Relaxed structures: Ag2BiAsO6

A uniaxial stress strained Ag2BiAsO6 along [100]. Positive strain is tensile. Indices refer to the conventional cell of the ordered crystal (C2). The atoms and the rest of the lattice relaxed, so that the only stress is the imposed one.

Ag2BiAsO6 (C2), relaxed in optPBE-vdW (VASP):
{"group": "C2", "cell": {"a": 5.516, "b": 9.384, "c": 6.181, "beta": 116.08}, "sites": [["Ag", "4c", 0.185, 0.9994, 0.3946], ["As", "2a", 0, 0.3293, 0], ["Bi", "2a", 0, 0.6704, 0], ["O", "4c", 0.0166, 0.4828, 0.7972], ["O", "4c", 0.0644, 0.1983, 0.7994], ["O", "4c", 0.1232, 0.8198, 0.8011]]}

Ag2BiAsO6 (C2), relaxed in r2SCAN+SOC (our DFT code):
{"group": "C2", "cell": {"a": 5.379, "b": 9.151, "c": 6.172, "beta": 115.3}, "sites": [["Ag", "4c", 0.2112, 0.0004, 0.4048], ["As", "2a", 0, 0.6703, 0], ["Bi", "2a", 0, 0.3297, 0], ["O", "4c", 0.1841, 0.6801, 0.8064], ["O", "4c", 0.2133, 0.5173, 0.1961], ["O", "4c", 0.241, 0.3022, 0.8053]]}

Ag2BiAsO6 (C2), relaxed in HSE06 (our DFT code):
{"group": "C2", "cell": {"a": 5.35, "b": 9.088, "c": 6.226, "beta": 113.74}, "sites": [["Ag", "4c", 0.2068, 0.001, 0.4046], ["As", "2a", 0, 0.6697, 0], ["Bi", "2a", 0, 0.33, 0], ["O", "4c", 0.1932, 0.681, 0.8135], ["O", "4c", 0.2025, 0.5162, 0.1918], ["O", "4c", 0.2465, 0.3019, 0.8122]]}

Ag2BiAsO6 (C2), relaxed in LDA (CP2K):
{"group": "C2", "cell": {"a": 5.403, "b": 9.26, "c": 5.849, "beta": 115.81}, "sites": [["Ag", "4c", 0.175, 0.9993, 0.3862], ["As", "2a", 0, 0.3293, 0], ["Bi", "2a", 0, 0.6699, 0], ["O", "4c", 0.0186, 0.4818, 0.7886], ["O", "4c", 0.0621, 0.1981, 0.7916], ["O", "4c", 0.1242, 0.8212, 0.7942]]}

Ag2BiAsO6 (C2), -1.2% uniaxial strain along [100], relaxed in r2SCAN (our DFT code):
{"group": "C2", "cell": {"a": 5.314, "b": 9.208, "c": 6.151, "beta": 114.33}, "sites": [["Ag", "4c", 0.2108, 0.0007, 0.4051], ["As", "2a", 0, 0.6694, 0], ["Bi", "2a", 0, 0.3311, 0], ["O", "4c", 0.1891, 0.6802, 0.8077], ["O", "4c", 0.2119, 0.5174, 0.1948], ["O", "4c", 0.2438, 0.3014, 0.8052]]}

Ag2BiAsO6 (C2), -1.2% uniaxial strain along [100], relaxed in PBEsol (our DFT code):
{"group": "C2", "cell": {"a": 5.326, "b": 9.303, "c": 6.049, "beta": 115.15}, "sites": [["Ag", "4c", 0.2109, 0.0001, 0.3968], ["As", "2a", 0, 0.6698, 0], ["Bi", "2a", 0, 0.3319, 0], ["O", "4c", 0.1866, 0.6798, 0.8026], ["O", "4c", 0.2175, 0.5179, 0.2019], ["O", "4c", 0.2407, 0.3014, 0.7985]]}

Ag2BiAsO6 (C2), -1.2% uniaxial strain along [100], relaxed in r2SCAN+SOC (our DFT code):
{"group": "C2", "cell": {"a": 5.314, "b": 9.206, "c": 6.15, "beta": 114.34}, "sites": [["Ag", "4c", 0.2109, 0.0006, 0.4051], ["As", "2a", 0, 0.6694, 0], ["Bi", "2a", 0, 0.3311, 0], ["O", "4c", 0.1889, 0.6803, 0.8075], ["O", "4c", 0.212, 0.5175, 0.1949], ["O", "4c", 0.2437, 0.3014, 0.805]]}

Ag2BiAsO6 (C2), -1.2% uniaxial strain along [100], relaxed in HSE06 (our DFT code):
{"group": "C2", "cell": {"a": 5.284, "b": 9.146, "c": 6.21, "beta": 113.03}, "sites": [["Ag", "4c", 0.2067, 0.0014, 0.4041], ["As", "2a", 0, 0.6689, 0], ["Bi", "2a", 0, 0.3314, 0], ["O", "4c", 0.1965, 0.681, 0.8141], ["O", "4c", 0.2026, 0.5163, 0.191], ["O", "4c", 0.2481, 0.3011, 0.8115]]}

Ag2BiAsO6 (C2), -1.2% uniaxial strain along [100], relaxed in LDA (CP2K):
{"group": "C2", "cell": {"a": 5.338, "b": 9.309, "c": 5.896, "beta": 116.02}, "sites": [["Ag", "4c", 0.1761, 0.9991, 0.3872], ["As", "2a", 0, 0.33, 0], ["Bi", "2a", 0, 0.6686, 0], ["O", "4c", 0.0182, 0.4816, 0.7904], ["O", "4c", 0.059, 0.1989, 0.7914], ["O", "4c", 0.1203, 0.821, 0.7958]]}

Ag2BiAsO6 (C2), +1.2% uniaxial strain along [100], relaxed in r2SCAN (our DFT code):
{"group": "C2", "cell": {"a": 5.444, "b": 9.1, "c": 6.177, "beta": 115.93}, "sites": [["Ag", "4c", 0.1927, 0.9997, 0.4042], ["As", "2a", 0, 0.3289, 0], ["Bi", "2a", 0, 0.6716, 0], ["O", "4c", 0.0171, 0.4829, 0.8025], ["O", "4c", 0.0674, 0.197, 0.8058], ["O", "4c", 0.1258, 0.8201, 0.8054]]}

Ag2BiAsO6 (C2), +1.2% uniaxial strain along [100], relaxed in PBEsol (our DFT code):
{"group": "C2", "cell": {"a": 5.457, "b": 9.204, "c": 6.031, "beta": 116.14}, "sites": [["Ag", "4c", 0.1828, 0, 0.3945], ["As", "2a", 0, 0.3288, 0], ["Bi", "2a", 0, 0.6708, 0], ["O", "4c", 0.0159, 0.4825, 0.7943], ["O", "4c", 0.0645, 0.1971, 0.7988], ["O", "4c", 0.1241, 0.8206, 0.8002]]}

Ag2BiAsO6 (C2), +1.2% uniaxial strain along [100], relaxed in r2SCAN+SOC (our DFT code):
{"group": "C2", "cell": {"a": 5.443, "b": 9.098, "c": 6.175, "beta": 115.92}, "sites": [["Ag", "4c", 0.1926, 0.9998, 0.4042], ["As", "2a", 0, 0.3289, 0], ["Bi", "2a", 0, 0.6717, 0], ["O", "4c", 0.0171, 0.4828, 0.8024], ["O", "4c", 0.0673, 0.197, 0.8056], ["O", "4c", 0.1258, 0.8201, 0.8053]]}

Ag2BiAsO6 (C2), +1.2% uniaxial strain along [100], relaxed in HSE06 (our DFT code):
{"group": "C2", "cell": {"a": 5.413, "b": 9.029, "c": 6.241, "beta": 114.25}, "sites": [["Ag", "4c", 0.207, 0.0007, 0.4055], ["As", "2a", 0, 0.6706, 0], ["Bi", "2a", 0, 0.3287, 0], ["O", "4c", 0.1909, 0.6809, 0.8131], ["O", "4c", 0.2019, 0.5161, 0.1923], ["O", "4c", 0.2455, 0.3027, 0.8129]]}

Ag2BiAsO6 (C2), +1.2% uniaxial strain along [100], relaxed in LDA (CP2K):
{"group": "C2", "cell": {"a": 5.472, "b": 9.205, "c": 5.806, "beta": 115.57}, "sites": [["Ag", "4c", 0.1744, 0.9991, 0.3858], ["As", "2a", 0, 0.3287, 0], ["Bi", "2a", 0, 0.6713, 0], ["O", "4c", 0.0186, 0.482, 0.7866], ["O", "4c", 0.0652, 0.197, 0.792], ["O", "4c", 0.1283, 0.8218, 0.7931]]}

Ag2BiAsO6 (C2), +2.4% uniaxial strain along [100], relaxed in r2SCAN (our DFT code):
{"group": "C2", "cell": {"a": 5.507, "b": 9.049, "c": 6.136, "beta": 115.7}, "sites": [["Ag", "4c", 0.1916, 0.9999, 0.4036], ["As", "2a", 0, 0.3281, 0], ["Bi", "2a", 0, 0.6729, 0], ["O", "4c", 0.0169, 0.4831, 0.801], ["O", "4c", 0.0702, 0.1961, 0.8061], ["O", "4c", 0.1293, 0.8204, 0.8044]]}

Ag2BiAsO6 (C2), +2.4% uniaxial strain along [100], relaxed in PBEsol (our DFT code):
{"group": "C2", "cell": {"a": 5.522, "b": 9.154, "c": 5.979, "beta": 115.79}, "sites": [["Ag", "4c", 0.1814, 0.0001, 0.3934], ["As", "2a", 0, 0.3281, 0], ["Bi", "2a", 0, 0.672, 0], ["O", "4c", 0.0159, 0.4826, 0.7922], ["O", "4c", 0.0678, 0.1962, 0.7991], ["O", "4c", 0.1282, 0.8211, 0.7991]]}

Ag2BiAsO6 (C2), +2.4% uniaxial strain along [100], relaxed in optPBE-vdW (VASP):
{"group": "C2", "cell": {"a": 5.648, "b": 9.279, "c": 6.104, "beta": 115.7}, "sites": [["Ag", "4c", 0.1835, 0.9997, 0.3935], ["As", "2a", 0, 0.3277, 0], ["Bi", "2a", 0, 0.6729, 0], ["O", "4c", 0.0162, 0.4831, 0.7939], ["O", "4c", 0.0695, 0.1964, 0.8001], ["O", "4c", 0.13, 0.8206, 0.7992]]}

Ag2BiAsO6 (C2), +2.4% uniaxial strain along [100], relaxed in r2SCAN+SOC (our DFT code):
{"group": "C2", "cell": {"a": 5.507, "b": 9.047, "c": 6.133, "beta": 115.67}, "sites": [["Ag", "4c", 0.1915, 0, 0.4036], ["As", "2a", 0, 0.3281, 0], ["Bi", "2a", 0, 0.673, 0], ["O", "4c", 0.0169, 0.483, 0.8008], ["O", "4c", 0.0701, 0.1961, 0.8059], ["O", "4c", 0.1294, 0.8203, 0.8043]]}

Ag2BiAsO6 (C2), +2.4% uniaxial strain along [100], relaxed in HSE06 (our DFT code):
{"group": "C2", "cell": {"a": 5.476, "b": 8.972, "c": 6.258, "beta": 114.76}, "sites": [["Ag", "4c", 0.2072, 0.0003, 0.4064], ["As", "2a", 0, 0.6715, 0], ["Bi", "2a", 0, 0.3275, 0], ["O", "4c", 0.1888, 0.6808, 0.8127], ["O", "4c", 0.2014, 0.516, 0.1929], ["O", "4c", 0.2449, 0.3035, 0.8137]]}

Ag2BiAsO6 (C2), +2.4% uniaxial strain along [100], relaxed in LDA (CP2K):
{"group": "C2", "cell": {"a": 5.537, "b": 9.148, "c": 5.766, "beta": 115.37}, "sites": [["Ag", "4c", 0.1743, 0.9989, 0.3861], ["As", "2a", 0, 0.328, 0], ["Bi", "2a", 0, 0.6728, 0], ["O", "4c", 0.0192, 0.4823, 0.785], ["O", "4c", 0.0679, 0.1959, 0.7926], ["O", "4c", 0.1321, 0.8225, 0.7918]]}

Ag2BiAsO6 (C2), +2.4% uniaxial strain along [100], other dimensions held, relaxed in r2SCAN (our DFT code):
{"group": "C2", "cell": {"a": 5.508, "b": 9.153, "c": 6.2, "beta": 115.84}, "sites": [["Ag", "4c", 0.2103, 0.0001, 0.4027], ["As", "2a", 0, 0.6714, 0], ["Bi", "2a", 0, 0.3282, 0], ["O", "4c", 0.1827, 0.68, 0.8074], ["O", "4c", 0.2097, 0.5171, 0.1977], ["O", "4c", 0.2418, 0.3029, 0.8073]]}

Ag2BiAsO6 (C2), +2.4% uniaxial strain along [100], other dimensions held, relaxed in PBEsol (our DFT code):
{"group": "C2", "cell": {"a": 5.522, "b": 9.253, "c": 6.101, "beta": 116.82}, "sites": [["Ag", "4c", 0.2109, 0.9999, 0.3942], ["As", "2a", 0, 0.6716, 0], ["Bi", "2a", 0, 0.3291, 0], ["O", "4c", 0.18, 0.6791, 0.8027], ["O", "4c", 0.2165, 0.5176, 0.2055], ["O", "4c", 0.2384, 0.3031, 0.8008]]}

Ag2BiAsO6 (C2), +2.4% uniaxial strain along [100], other dimensions held, relaxed in r2SCAN+SOC (our DFT code):
{"group": "C2", "cell": {"a": 5.508, "b": 9.151, "c": 6.199, "beta": 115.86}, "sites": [["Ag", "4c", 0.2104, 0.0001, 0.4028], ["As", "2a", 0, 0.6714, 0], ["Bi", "2a", 0, 0.3282, 0], ["O", "4c", 0.1825, 0.68, 0.8072], ["O", "4c", 0.2098, 0.5172, 0.1978], ["O", "4c", 0.2418, 0.3029, 0.8072]]}

Ag2BiAsO6 (C2), +2.4% uniaxial strain along [100], other dimensions held, relaxed in HSE06 (our DFT code):
{"group": "C2", "cell": {"a": 5.478, "b": 9.089, "c": 6.252, "beta": 114.26}, "sites": [["Ag", "4c", 0.2057, 0.0008, 0.4027], ["As", "2a", 0, 0.6708, 0], ["Bi", "2a", 0, 0.3286, 0], ["O", "4c", 0.192, 0.6814, 0.814], ["O", "4c", 0.1982, 0.516, 0.1927], ["O", "4c", 0.2467, 0.3021, 0.8138]]}

Ag2BiAsO6 (C2), +2.4% uniaxial strain along [100], other dimensions held, relaxed in LDA (CP2K):
{"group": "C2", "cell": {"a": 5.535, "b": 9.26, "c": 5.881, "beta": 116.4}, "sites": [["Ag", "4c", 0.1751, 0.9991, 0.3855], ["As", "2a", 0, 0.3284, 0], ["Bi", "2a", 0, 0.6715, 0], ["O", "4c", 0.0153, 0.4819, 0.787], ["O", "4c", 0.0629, 0.1967, 0.7941], ["O", "4c", 0.1268, 0.8223, 0.7957]]}
